Relaxed structures: Zr2CN

In Zr2CN, one N atom in 7 was replaced by O, P or S. All runs used one cell of 28 atoms, in which the atoms and the lattice relaxed.

O substituting for N in Zr2CN (R-3m), 1 in 7, relaxed in PBEsol (VASP):
{"group": "R-3", "cell": {"a": 8.634, "c": 16.008}, "sites": [["C", "3b", 0, 0, 0.5], ["C", "18f", 0.0472, 0.8095, 0.1665], ["N", "18f", 0.0483, 0.8087, 0.6667], ["O", "3a", 0, 0, 0], ["Zr", "6c", 0, 0, 0.2498], ["Zr", "18f", 0.0469, 0.8091, 0.417], ["Zr", "18f", 0.0472, 0.805, 0.9142]]}

P substituting for N in Zr2CN (R-3m), 1 in 7, relaxed in PBEsol (VASP):
{"group": "R-3", "cell": {"a": 8.73, "c": 16.193}, "sites": [["C", "3b", 0, 0, 0.5], ["C", "18f", 0.052, 0.2392, 0.1662], ["N", "18f", 0.0442, 0.2339, 0.6664], ["P", "3a", 0, 0, 0], ["Zr", "6c", 0, 0, 0.2495], ["Zr", "18f", 0.0453, 0.2364, 0.417], ["Zr", "18f", 0.0496, 0.2517, 0.9125]]}

S substituting for N in Zr2CN (R-3m), 1 in 7, relaxed in PBEsol (VASP):
{"group": "R-3", "cell": {"a": 8.719, "c": 16.181}, "sites": [["C", "3b", 0, 0, 0.5], ["C", "18f", 0.0515, 0.8131, 0.1659], ["N", "18f", 0.0451, 0.8095, 0.6664], ["S", "3a", 0, 0, 0], ["Zr", "6c", 0, 0, 0.2496], ["Zr", "18f", 0.0452, 0.8088, 0.417], ["Zr", "18f", 0.049, 0.7967, 0.9117]]}
